Orthorhombic SnGeSi4 from first principles

SnGeSi4 was modelled from GeSi2 (I41/amd; itself made from Si by substitution) by making a 2 + 2 superlattice of Ge and Sn (001) planes.

Structure relaxed by PBEsol in the program VASP. Also run on that structure: the hybrid PBE0 (VASP). Relaxed separately: the machine-learned potential PET-OMat-S.

Computing times, on virtual CPUs of a shared server
Method | k-points | One run
PBEsol (VASP) | 6×6×2 | 4.1 min on 1 CPU
PBE0 (VASP) | 3×3×1 | 1.9 min on 1 CPU
PET-OMat-S | n/a | under 1 s on 1 CPU
One run is the wall time to compute the 12-atom cell from scratch, at fixed geometry with those k-points, plus any analysis of its bands, orbitals and charges, which differs between methods.

Band gap (eV): PBEsol gives 0.00, PBE0 gives 1.28
Formation energy (eV/atom): PBEsol gives 0.088, PET-OMat-S gives 0.094
Volume per atom (Å³): PBEsol gives 22.55, PET-OMat-S gives 23.18
Bulk modulus (GPa): PBEsol gives 77, PET-OMat-S gives 70

It has no band gap in PBEsol.

At 0 K, PBEsol finds no imaginary vibration at the zone centre. In PBEsol it is unstable against its elements.

data_SnGeSi4
_symmetry_space_group_name_H-M 'Pmma'
_symmetry_Int_Tables_number 51
_cell_length_a 3.995
_cell_length_b 3.989
_cell_length_c 16.981
_cell_angle_alpha 90
_cell_angle_beta 90
_cell_angle_gamma 90
loop_
_atom_site_label
_atom_site_fract_x
_atom_site_fract_y
_atom_site_fract_z
Si1 0.75 0.5 0.2248
Si2 0.25 0 0.6991
Si3 0.25 0 0.0377
Si4 0.25 0.5 0.4618
Sn1 0.25 0.5 0.1315
Ge1 0.25 0 0.3813